Ni2SnGe3 (Pn-3m)

This crystal was modelled from NiSn2 (Fm-3m) by replacing 75% of the Sn by Ge in an ordered pattern.

The DFT code relaxed the cell in r2SCAN, with the DFT code's soft PAW datasets, plane waves to 500 eV, Gaussian smearing of 0.1 eV. A copy was also relaxed with the hybrid HSE06, PBEsol and the machine-learned potential MACE-MPA-0.

Computing times, on virtual CPUs of a shared AMD EPYC server
Method | k-points | One run
r2SCAN | 6×6×6 | 54 s on 1 CPU
PBEsol | 6×6×6 | 31 s on 1 CPU
HSE06 | 6×6×6 | 58 s on 8 CPUs
MACE-MPA-0 | n/a | 1.1 s on 1 CPU
One run is the wall time to compute the 12-atom cell from scratch, at fixed geometry with those k-points, plus any analysis of its bands, orbitals and charges, which differs between methods.

The properties listed below are for a state with no moment on Ni. HSE06 tends to make a metal's bands too wide and its moments too large, so a GGA is often nearer to measurement. The density of states is a broadened average over interpolated bands, and can be 20% or more from the value at the Fermi level itself.

The crystal is cubic (Pn-3m). Its primitive cell in POSCAR format:
Ni2SnGe3
1.0
0 0 5.8353
5.8353 0 0
0 5.8353 0
Ni Ge Sn
4 6 2
Direct
0 0 0
0 0.5 0.5
0.5 0 0.5
0.5 0.5 0
0.25 0.25 0.25
0.25 0.75 0.75
0.75 0.25 0.75
0.75 0.75 0.75
0.75 0.25 0.25
0.25 0.75 0.25
0.75 0.75 0.25
0.25 0.25 0.75

Method | Formation energy (eV/atom) | Volume per atom (Å³) | Bulk modulus (GPa) | Density of states within 0.4 eV of E_F (states/eV per atom)
r2SCAN | −0.076 | 16.56 | n/a | 0.33
HSE06 | −0.124 | 16.48 | 115 | 0.27
PBEsol | −0.192 | 16.42 | 115 | 0.37
MACE-MPA-0 | −0.133 | 17.27 | 102 | n/a

It has no band gap in r2SCAN, and the states at the Fermi level are mainly Ni d and Ge p. It has none in HSE06 either. With 7×7×7 k-points in place of 6×6×6, r2SCAN gives a density of states within 0.4 eV of E_F of 0.38 states/eV per atom.

At 0 K, r2SCAN finds no imaginary vibration at the zone centre. Its r2SCAN energy of mixing from NiSn2 and NiGe2 in the Fm-3m structure is +44 meV/atom.